CrV2MoO6 (R3)

The starting structure is a calculated one from the Alexandria database (agm004953040).

Structure relaxed by PBEsol in the program VASP.

Computing times, on virtual CPUs of a shared Intel Xeon server
Method | k-points | One run
PBEsol (VASP) | 9×9×9 | 3.7 min on 8 CPUs
r2SCAN (VASP) | 9×9×9 | 17 min on 8 CPUs
MS0 (VASP) | 9×9×9 | 10 min on 8 CPUs
HSE06 (VASP) | 5×5×5 | 3.1 h on 16 CPUs
One run is the wall time to compute the 10-atom cell from scratch, at fixed geometry with those k-points, plus any analysis of its bands, orbitals and charges, which differs between methods.

PBEsol often misses the gap of magnetic compounds like this one. The density of states is a broadened average over interpolated bands, and can be 20% or more from the value at the Fermi level itself. Bulk CrV2MoO6 was computed with one antiparallel order, which can lower its symmetry. At its relaxed geometry under PBEsol, the parallel order ends about 95 meV per magnetic atom higher, and no other order was tried.

The crystal is trigonal, R3 (No. 146, hexagonal axes), with a = 4.735 Å, c = 14.808 Å. Its sites are O 9b (0.3364, 0.0023, 0.2676), 9b (0.3265, 0.3156, 0.0973); V 3a (0, 0, 0.1892), 3a (0, 0, 0.6869); Cr 3a (0, 0, 0.0102); Mo 3a (0, 0, 0.5101).

Property | PBEsol
Formation energy (eV/atom) | −2.132
Spin moment per atom (μB) | 0.06
Volume per atom (Å³) | 9.58
Density of states at E_F (states/eV per atom) | 0.60

It has no band gap in PBEsol, and the states at the Fermi level are mainly V d and Mo d. The machine-learned potential PET-OMat-S has no result, as it relaxes the parent to another structure. PBEsol+DMFT in the program w2dynamics has no result, as it moved more charge than its fixed density allows.